Relaxed structures: MgZnSe2

The crystal structure of MgZnSe2 was changed from P-4m2 to P3m1 or I-42d. The composition was held, and the atoms and the lattice relaxed within each structure's symmetry.

MgZnSe2 (P-4m2), relaxed in SCAN+rVV10 (VASP):
{"group": "P-4m2", "cell": {"a": 4.081, "c": 5.791}, "sites": [["Mg", "1a", 0, 0, 0], ["Se", "2g", 0, 0.5, 0.2626], ["Zn", "1c", 0.5, 0.5, 0.5]]}
